Relaxed structures: SnCl3Br

Hydrostatic pressure was applied to SnCl3Br. The atoms and the lattice relaxed at each pressure.

SnCl3Br (Pmn21), relaxed in rev-vdW-DF2 (Quantum ESPRESSO) (doubtful: two programs disagree under rev-vdW-DF2):
{"group": "Pmn2_1", "cell": {"a": 7.764, "b": 6.7, "c": 6.342}, "sites": [["Br", "2a", 0, 0.1785, 0.8725], ["Cl", "2a", 0, 0.8132, 0.3687], ["Cl", "4b", 0.2422, 0.6644, 0.876], ["Sn", "2a", 0, 0.8324, 0.0017]]}

SnCl3Br (Pmn21), at 0.5 GPa, relaxed in HSE06+D3 (VASP) (doubtful: two programs disagree under rev-vdW-DF2):
{"group": "Pmn2_1", "cell": {"a": 7.789, "b": 6.753, "c": 6.388}, "sites": [["Br", "2a", 0, 0.1678, 0.875], ["Cl", "2a", 0, 0.8149, 0.3596], ["Cl", "4b", 0.2384, 0.6665, 0.8796], ["Sn", "2a", 0, 0.8292, 0.0011]]}

SnCl3Br (Pmn21), at 0.5 GPa, relaxed in rev-vdW-DF2 (Quantum ESPRESSO) (doubtful: two programs disagree under rev-vdW-DF2):
{"group": "Pmn2_1", "cell": {"a": 7.571, "b": 6.579, "c": 6.221}, "sites": [["Br", "2a", 0, 0.1853, 0.8688], ["Cl", "2a", 0, 0.8147, 0.3763], ["Cl", "4b", 0.248, 0.6631, 0.8737], ["Sn", "2a", 0, 0.8342, 0.0024]]}

SnCl3Br (Pmn21), at 0.5 GPa, relaxed in r2SCAN+D3(BJ) (VASP) (doubtful: two programs disagree under rev-vdW-DF2):
{"group": "Pmn2_1", "cell": {"a": 7.545, "b": 6.563, "c": 6.181}, "sites": [["Br", "2a", 0, 0.1799, 0.8696], ["Cl", "2a", 0, 0.8152, 0.3738], ["Cl", "4b", 0.2464, 0.6634, 0.8748], ["Sn", "2a", 0, 0.8315, 0.002]]}

SnCl3Br (Pmn21), at 1 GPa, relaxed in HSE06+D3 (VASP):
{"group": "Pmn2_1", "cell": {"a": 7.62, "b": 6.635, "c": 6.261}, "sites": [["Br", "2a", 0, 0.1739, 0.8719], ["Cl", "2a", 0, 0.8155, 0.3669], ["Cl", "4b", 0.2435, 0.6649, 0.8773], ["Sn", "2a", 0, 0.8302, 0.0014]]}

SnCl3Br (Pmn21), at 1 GPa, relaxed in rev-vdW-DF2 (Quantum ESPRESSO):
{"group": "Pmn2_1", "cell": {"a": 7.444, "b": 6.493, "c": 6.139}, "sites": [["Br", "2a", 0, 0.1899, 0.8663], ["Cl", "2a", 0, 0.8159, 0.3817], ["Cl", "4b", 0.2482, 0.3378, 0.3719], ["Sn", "2a", 0, 0.8354, 0.003]]}

SnCl3Br (Pmn21), at 1 GPa, relaxed in r2SCAN+D3(BJ) (VASP):
{"group": "Pmn2_1", "cell": {"a": 7.424, "b": 6.484, "c": 6.107}, "sites": [["Br", "2a", 0, 0.1839, 0.8671], ["Cl", "2a", 0, 0.8169, 0.3786], ["Cl", "4b", 0.2499, 0.3378, 0.3734], ["Sn", "2a", 0, 0.8323, 0.0025]]}

SnCl3Br (Pmn21), at 2 GPa, relaxed in HSE06+D3 (VASP):
{"group": "Pmn2_1", "cell": {"a": 7.399, "b": 6.48, "c": 6.103}, "sites": [["Br", "2a", 0, 0.1821, 0.8678], ["Cl", "2a", 0, 0.8169, 0.3764], ["Cl", "4b", 0.2499, 0.3375, 0.3744], ["Sn", "2a", 0, 0.8317, 0.002]]}

SnCl3Br (Pmn21), at 2 GPa, relaxed in rev-vdW-DF2 (Quantum ESPRESSO):
{"group": "Pmn2_1", "cell": {"a": 7.272, "b": 6.367, "c": 6.024}, "sites": [["Br", "2a", 0, 0.197, 0.8628], ["Cl", "2a", 0, 0.8178, 0.3896], ["Cl", "4b", 0.2431, 0.3388, 0.3691], ["Sn", "2a", 0, 0.8373, 0.0043]]}

SnCl3Br (Pmn21), at 2 GPa, relaxed in r2SCAN+D3(BJ) (VASP):
{"group": "Pmn2_1", "cell": {"a": 7.261, "b": 6.364, "c": 5.999}, "sites": [["Br", "2a", 0, 0.1901, 0.8639], ["Cl", "2a", 0, 0.8186, 0.3859], ["Cl", "4b", 0.245, 0.3391, 0.3707], ["Sn", "2a", 0, 0.8337, 0.0036]]}
